Crystal record: CrCoPt2 (I4/mmm)

The starting structure is a calculated one from the Alexandria database (agm003968428).

How was it computed?
Structure relaxed by r2SCAN in the program VASP. Also run on that structure: PBEsol+SOC (VASP). Relaxed separately: PBEsol (VASP).

Computing times, on virtual CPUs of a shared Intel Xeon server
Method | k-points | One run
r2SCAN (VASP) | 14×14×14 | not given
r2SCAN (GPAW) | 14×14×14 | 7.7 min on 8 CPUs
PBEsol (VASP) | 14×14×14 | not given
PBEsol+SOC (VASP) | 14×14×14 | not given
PBEsol+DMFT (w2dynamics) | 10×10×10 | not given
One run is the wall time to compute the 4-atom cell from scratch, at fixed geometry with those k-points, plus any analysis of its bands, orbitals and charges, which differs between methods. DMFT's k-points and times are for primitive cells, which can have fewer atoms, and one run covers its bands and all the iterations of its loop.

r2SCAN tends to overstate a metal's moments. The Fermi velocity is from interpolated bands, which at times puts it 10 to 20% too low. The density of states is a broadened average over interpolated bands, and can be 20% or more from the value at the Fermi level itself. Bulk CrCoPt2 was computed with parallel spins. At its relaxed geometry under PBEsol, the lower of two antiparallel starts ends about 70 meV per magnetic atom lower, so the moment, gap and stability given are not the ground state's. That test may not hold for r2SCAN, which finds much larger moments.

Where are the atoms?
The crystal is tetragonal (I4/mmm). Its primitive cell in JSON:
{"lattice_angstrom": [[-1.9249, 1.9249, 3.729], [1.9249, -1.9249, 3.729], [1.9249, 1.9249, -3.729]], "species": ["Cr", "Co", "Pt", "Pt"], "fractional": [[0.0, 0.0, 0.0], [0.5, 0.5, 0.0], [0.75, 0.25, 0.5], [0.25, 0.75, 0.5]]}

What does the calculation predict?
Property | r2SCAN | PBEsol | PBEsol+SOC
Formation energy (eV/atom) | −0.230 | −0.134 | n/a
Spin moment per atom (μB) | 1.19 | 0.75 | 0.88
Volume per atom (Å³) | 13.82 | 13.03 | n/a
Density of states at E_F (states/eV per atom) | 0.69 | 1.15 | 1.23
Mean Fermi velocity (10⁵ m/s) | 3.3 | 2.6 | n/a

It has no band gap in r2SCAN, and the states at the Fermi level are mainly Cr d, Pt d and Co d. Dynamical mean-field theory (PBEsol+DMFT in w2dynamics; U = 7.3 eV and J = 0.88 eV on Co d; U = 4.5 eV and J = 0.7 eV on Cr d) describes the paramagnet at 600 K. Such results depend on U and J. The paramagnet is a bad metal, in which d electrons of Cr scatter too strongly to form quasiparticles, so it has no mass enhancement. It has unscreened d moments of up to 3.0 μB.

What is known of its stability?
At 0 K, the machine-learned potential SevenNet-0 finds it unstable, with imaginary vibration in a supercell of 32 atoms (down to 59i cm⁻¹).